Computed properties of Nb6Mo5Ru (Immm)

The starting structure is a calculated one from the Alexandria database (agm006075200).

r2SCAN: meta-GGA DFT (our DFT code), gave the structure
HSE06: hybrid DFT (our DFT code), at the r2SCAN geometry
PBEsol: plane-wave DFT (our DFT code), relaxed for itself
MACE-MPA-0: machine-learned potential, relaxed for itself

Computing times, on virtual CPUs of a shared AMD EPYC server
Method | k-points | One run
r2SCAN (our DFT code) | 7×7×7 | 2.1 min on 1 CPU
r2SCAN (VASP) | 7×7×7 | not given
PBEsol (our DFT code) | 7×7×7 | 87 s on 1 CPU
MS-PBEl (VASP) | 7×7×7 | not given
r2SCAN+D3(BJ)-ATM (our DFT code) | 7×7×7 | 74 s on 1 CPU
HSE06 (our DFT code) | 7×7×7 | 99 s on 16 CPUs
HISS (our DFT code) | 7×7×7 | 93 s on 16 CPUs
MACE-MPA-0 | n/a | under 1 s on 1 CPU
One run is the wall time to compute the 12-atom cell from scratch, at fixed geometry with those k-points, plus any analysis of its bands, orbitals and charges, which differs between methods.

HSE06 tends to make a metal's bands too wide and its moments too large, so a GGA is often nearer to measurement. The density of states is a broadened average over interpolated bands, and can be 20% or more from the value at the Fermi level itself.

The crystal is orthorhombic (Immm). Its primitive cell in extended XYZ format, in Å:
12
Lattice="-4.5395 0 0 0 6.4141 0 2.2698 -3.207 -6.8096" pbc="T T T"
Nb 0 1.602 0
Nb 0 4.813 0
Nb -2.27 4.81 -2.265
Nb 0 -1.603 -4.544
Nb -2.27 1.604 -2.265
Nb 0 1.603 -4.544
Mo -2.27 0 0
Mo -2.27 3.207 -4.54
Mo 0 0 -2.269
Mo 0 3.207 -2.252
Mo -2.27 0 -4.558
Ru -2.27 3.207 0

Formation energy (eV/atom): r2SCAN gives −0.194, PBEsol gives −0.173, MACE-MPA-0 gives −0.175
Volume per atom (Å³): r2SCAN gives 16.52, PBEsol gives 16.15, MACE-MPA-0 gives 16.75
Bulk modulus (GPa): PBEsol gives 237, MACE-MPA-0 gives 259
Density of states within 0.4 eV of E_F (states/eV per atom): r2SCAN gives 0.58, HSE06 gives 0.50, PBEsol gives 0.60
Shear modulus (GPa): PBEsol gives 97, MACE-MPA-0 gives 89
Debye temperature from elasticity (K): PBEsol gives 416, MACE-MPA-0 gives 401
Highest phonon at Γ (cm⁻¹): PBEsol gives 257, MACE-MPA-0 gives 245

It has no band gap in r2SCAN, and the states at the Fermi level are mainly Mo d and Nb d. It has none in HSE06 or HISS either.

At 0 K, PBEsol finds no imaginary vibration at the zone centre.